Relaxed structures: Fe3PO7

The amount of F in Fe3PO7 was varied, by putting it in place of one O atom (3-fold site) in cells of 22 and 11 atoms. In each cell the atoms and the lattice relaxed.

Fe3PO7 (R3m), spin-polarized, not the ground state, relaxed in PBEsol (Quantum ESPRESSO):
{"group": "R3m", "cell": {"a": 8.044, "c": 6.923}, "sites": [["Fe", "9b", 0.0719, 0.536, 0.0798], ["O", "3a", 0, 0, 0.232], ["O", "9b", 0.2064, 0.4129, 0.1829], ["O", "9b", 0.2103, 0.1052, 0.9379], ["P", "3a", 0, 0, 0.0043]]}

F substituting for O (3-fold site) in Fe3PO7 (R3m), 7.14% F, spin-polarized, not the ground state, relaxed in PBEsol (Quantum ESPRESSO):
22
Lattice="-4.0497 2.2534 -4.7369 -0.0262 -4.4674 -4.6944 -3.9854 -2.2461 4.6841" pbc="T T T"
O -5.481 -3.322 -6.085
O -2.491 -2.922 -6.062
O -4.254 -0.574 -6.079
Fe -3.922 -4.011 -5.306
Fe -5.658 -1.575 -5.295
Fe -2.564 -1.192 -5.276
O -4.06 -2.227 -3.959
Fe -2.596 -5.307 -2.813
P -4.012 -2.286 -2.386
O -3.013 -3.417 -1.953
O -5.437 -2.58 -1.901
O -3.486 -0.952 -1.86
P -8.002 0.018 -0.084
O -3.517 -5.301 0.436
O -7.009 -1.069 0.383
O -1.389 -0.301 0.483
O -4.23 -0.583 0.947
O -5.457 -3.244 0.978
F -2.462 -2.895 1.002
Fe -3.967 -4 1.816
Fe -5.698 -1.465 1.754
O -3.981 -2.234 3.073

F substituting for O (3-fold site) in Fe3PO7 (R3m), 14.3% F, spin-polarized, not the ground state, relaxed in PBEsol (Quantum ESPRESSO):
11
Lattice="-0.1521 4.4799 -2.4356 3.9521 -2.3233 -2.3405 -3.826 -2.0774 -2.3704" pbc="T T T"
O 2.98 0.865 -4.307
O -2.503 2.179 -4.348
O -0.504 -3.167 -4.175
O 0.32 1.801 -3.872
O -1.502 -0.45 -3.784
F 1.27 -0.994 -3.744
Fe 1.527 0.817 -2.891
Fe -1.332 1.252 -2.934
Fe -0.526 -1.833 -2.791
P -0.157 4.424 -2.445
O -0.047 0.029 -1.584
